Relaxed structures: Hf3Pd2Al3

A uniaxial stress strained Hf3Pd2Al3 along [1-100]. Positive strain is tensile. Indices refer to the conventional cell of the ordered crystal (P-62m). The atoms and the rest of the lattice relaxed, so that the only stress is the imposed one.

Hf3Pd2Al3 (P-62m), unstable to distortion according to a learned potential, relaxed in r2SCAN-L (VASP):
{"group": "P-62m", "cell": {"a": 7.143, "c": 3.295}, "sites": [["Al", "3g", 0, 0.7696, 0.5], ["Hf", "3f", 0, 0.4012, 0], ["Pd", "2d", "1/3", "2/3", 0.5]]}

Hf3Pd2Al3 (P-62m), unstable to distortion according to a learned potential, relaxed in HSE12s (our DFT code):
{"group": "P-62m", "cell": {"a": 7.152, "c": 3.309}, "sites": [["Al", "3g", 0, 0.7699, 0.5], ["Hf", "3f", 0, 0.4036, 0], ["Pd", "2d", "1/3", "2/3", 0.5]]}

Hf3Pd2Al3 (P-62m), -1% uniaxial strain along [1-100], relaxed in r2SCAN (our DFT code):
{"group": "Amm2", "cell": {"a": 3.344, "b": 12.217, "c": 7.136}, "sites": [["Al", "2b", 0.5, 0, 0.2314], ["Al", "4e", 0.5, 0.1151, 0.8847], ["Hf", "2a", 0, 0, 0.5962], ["Hf", "4d", 0, 0.2031, 0.2023], ["Pd", "4e", 0.5, 0.1668, 0.4992]]}

Hf3Pd2Al3 (P-62m), -1% uniaxial strain along [1-100], relaxed in PBEsol (our DFT code):
{"group": "Amm2", "cell": {"a": 3.275, "b": 12.244, "c": 7.146}, "sites": [["Al", "2b", 0.5, 0, 0.2319], ["Al", "4e", 0.5, 0.1154, 0.8845], ["Hf", "2a", 0, 0, 0.5992], ["Hf", "4d", 0, 0.2014, 0.2008], ["Pd", "4e", 0.5, 0.1668, 0.4991]]}

Hf3Pd2Al3 (P-62m), -1% uniaxial strain along [1-100], relaxed in HSE06 (our DFT code):
{"group": "Amm2", "cell": {"a": 3.317, "b": 12.272, "c": 7.186}, "sites": [["Al", "2b", 0.5, 0, 0.2312], ["Al", "4e", 0.5, 0.1148, 0.8851], ["Hf", "2a", 0, 0, 0.5978], ["Hf", "4d", 0, 0.2026, 0.2015], ["Pd", "4e", 0.5, 0.1668, 0.499]]}

Hf3Pd2Al3 (P-62m), -1% uniaxial strain along [1-100], relaxed in HSE12s (our DFT code):
{"group": "Amm2", "cell": {"a": 3.321, "b": 12.264, "c": 7.182}, "sites": [["Al", "2b", 0.5, 0, 0.2312], ["Al", "4e", 0.5, 0.1148, 0.8851], ["Hf", "2a", 0, 0, 0.5979], ["Hf", "4d", 0, 0.2026, 0.2014], ["Pd", "4e", 0.5, 0.1668, 0.499]]}

Hf3Pd2Al3 (P-62m), -2% uniaxial strain along [1-100], relaxed in r2SCAN (our DFT code):
{"group": "Amm2", "cell": {"a": 3.367, "b": 12.094, "c": 7.149}, "sites": [["Al", "2b", 0.5, 0, 0.2324], ["Al", "4e", 0.5, 0.1149, 0.8846], ["Hf", "2a", 0, 0, 0.5968], ["Hf", "4d", 0, 0.2037, 0.2023], ["Pd", "4e", 0.5, 0.167, 0.4985]]}

Hf3Pd2Al3 (P-62m), -2% uniaxial strain along [1-100], relaxed in PBEsol (our DFT code):
{"group": "Amm2", "cell": {"a": 3.304, "b": 12.12, "c": 7.15}, "sites": [["Al", "2b", 0.5, 0, 0.2328], ["Al", "4e", 0.5, 0.1153, 0.8845], ["Hf", "2a", 0, 0, 0.5994], ["Hf", "4d", 0, 0.2024, 0.201], ["Pd", "4e", 0.5, 0.1669, 0.4984]]}

Hf3Pd2Al3 (P-62m), -2% uniaxial strain along [1-100], relaxed in r2SCAN-L (VASP):
{"group": "Amm2", "cell": {"a": 3.346, "b": 12.128, "c": 7.159}, "sites": [["Al", "2b", 0.5, 0, 0.2318], ["Al", "4e", 0.5, 0.1148, 0.8848], ["Hf", "2a", 0, 0, 0.5996], ["Hf", "4d", 0, 0.2026, 0.2011], ["Pd", "4e", 0.5, 0.1669, 0.4984]]}

Hf3Pd2Al3 (P-62m), -2% uniaxial strain along [1-100], relaxed in HSE06 (our DFT code):
{"group": "Amm2", "cell": {"a": 3.332, "b": 12.148, "c": 7.213}, "sites": [["Al", "2b", 0.5, 0, 0.2322], ["Al", "4e", 0.5, 0.1146, 0.8851], ["Hf", "2a", 0, 0, 0.5994], ["Hf", "4d", 0, 0.2034, 0.2011], ["Pd", "4e", 0.5, 0.1669, 0.498]]}

Hf3Pd2Al3 (P-62m), -2% uniaxial strain along [1-100], relaxed in HSE12s (our DFT code):
{"group": "Amm2", "cell": {"a": 3.335, "b": 12.14, "c": 7.209}, "sites": [["Al", "2b", 0.5, 0, 0.2323], ["Al", "4e", 0.5, 0.1146, 0.8851], ["Hf", "2a", 0, 0, 0.5994], ["Hf", "4d", 0, 0.2033, 0.2011], ["Pd", "4e", 0.5, 0.1669, 0.498]]}

Hf3Pd2Al3 (P-62m), -3% uniaxial strain along [1-100], relaxed in r2SCAN (our DFT code):
{"group": "Amm2", "cell": {"a": 3.392, "b": 11.971, "c": 7.159}, "sites": [["Al", "2b", 0.5, 0, 0.2333], ["Al", "4e", 0.5, 0.1149, 0.8843], ["Hf", "2a", 0, 0, 0.5973], ["Hf", "4d", 0, 0.2042, 0.2024], ["Pd", "4e", 0.5, 0.1672, 0.498]]}

Hf3Pd2Al3 (P-62m), -3% uniaxial strain along [1-100], relaxed in PBEsol (our DFT code):
{"group": "Amm2", "cell": {"a": 3.332, "b": 11.997, "c": 7.155}, "sites": [["Al", "2b", 0.5, 0, 0.2337], ["Al", "4e", 0.5, 0.1152, 0.8843], ["Hf", "2a", 0, 0, 0.5997], ["Hf", "4d", 0, 0.2031, 0.2012], ["Pd", "4e", 0.5, 0.1671, 0.4978]]}

Hf3Pd2Al3 (P-62m), -3% uniaxial strain along [1-100], relaxed in r2SCAN-L (VASP):
{"group": "Amm2", "cell": {"a": 3.37, "b": 12.004, "c": 7.169}, "sites": [["Al", "2b", 0.5, 0, 0.2332], ["Al", "4e", 0.5, 0.1148, 0.8845], ["Hf", "2a", 0, 0, 0.6003], ["Hf", "4d", 0, 0.2031, 0.201], ["Pd", "4e", 0.5, 0.1671, 0.4977]]}

Hf3Pd2Al3 (P-62m), -3% uniaxial strain along [1-100], relaxed in HSE06 (our DFT code):
{"group": "Amm2", "cell": {"a": 3.348, "b": 12.024, "c": 7.235}, "sites": [["Al", "2b", 0.5, 0, 0.2331], ["Al", "4e", 0.5, 0.1145, 0.885], ["Hf", "2a", 0, 0, 0.6008], ["Hf", "4d", 0, 0.204, 0.2009], ["Pd", "4e", 0.5, 0.1671, 0.4971]]}

Hf3Pd2Al3 (P-62m), -3% uniaxial strain along [1-100], relaxed in HSE12s (our DFT code):
{"group": "Amm2", "cell": {"a": 3.351, "b": 12.016, "c": 7.231}, "sites": [["Al", "2b", 0.5, 0, 0.2333], ["Al", "4e", 0.5, 0.1145, 0.885], ["Hf", "2a", 0, 0, 0.6008], ["Hf", "4d", 0, 0.2039, 0.2009], ["Pd", "4e", 0.5, 0.1671, 0.4971]]}

Hf3Pd2Al3 (P-62m), -3% uniaxial strain along [1-100], other dimensions held, relaxed in r2SCAN (our DFT code):
{"group": "Amm2", "cell": {"a": 3.321, "b": 11.971, "c": 7.125}, "sites": [["Al", "2b", 0.5, 0, 0.232], ["Al", "4e", 0.5, 0.1146, 0.885], ["Hf", "2a", 0, 0, 0.5996], ["Hf", "4d", 0, 0.203, 0.2012], ["Pd", "4e", 0.5, 0.167, 0.4979]]}

Hf3Pd2Al3 (P-62m), -3% uniaxial strain along [1-100], other dimensions held, relaxed in PBEsol (our DFT code):
{"group": "Amm2", "cell": {"a": 3.249, "b": 11.997, "c": 7.14}, "sites": [["Al", "2b", 0.5, 0, 0.2322], ["Al", "4e", 0.5, 0.1149, 0.8852], ["Hf", "2a", 0, 0, 0.6026], ["Hf", "4d", 0, 0.2015, 0.1998], ["Pd", "4e", 0.5, 0.1669, 0.4976]]}

Hf3Pd2Al3 (P-62m), -3% uniaxial strain along [1-100], other dimensions held, relaxed in r2SCAN-L (VASP):
{"group": "Amm2", "cell": {"a": 3.293, "b": 12.004, "c": 7.145}, "sites": [["Al", "2b", 0.5, 0, 0.2325], ["Al", "4e", 0.5, 0.1143, 0.8854], ["Hf", "2a", 0, 0, 0.6028], ["Hf", "4d", 0, 0.2018, 0.1996], ["Pd", "4e", 0.5, 0.1669, 0.4974]]}

Hf3Pd2Al3 (P-62m), -3% uniaxial strain along [1-100], other dimensions held, relaxed in HSE06 (our DFT code):
{"group": "Amm2", "cell": {"a": 3.306, "b": 12.024, "c": 7.157}, "sites": [["Al", "2b", 0.5, 0, 0.2317], ["Al", "4e", 0.5, 0.1144, 0.8854], ["Hf", "2a", 0, 0, 0.6008], ["Hf", "4d", 0, 0.2028, 0.2006], ["Pd", "4e", 0.5, 0.1668, 0.4978]]}

Hf3Pd2Al3 (P-62m), -3% uniaxial strain along [1-100], other dimensions held, relaxed in HSE12s (our DFT code):
{"group": "Amm2", "cell": {"a": 3.309, "b": 12.016, "c": 7.152}, "sites": [["Al", "2b", 0.5, 0, 0.2318], ["Al", "4e", 0.5, 0.1144, 0.8854], ["Hf", "2a", 0, 0, 0.6008], ["Hf", "4d", 0, 0.2028, 0.2005], ["Pd", "4e", 0.5, 0.1668, 0.4978]]}
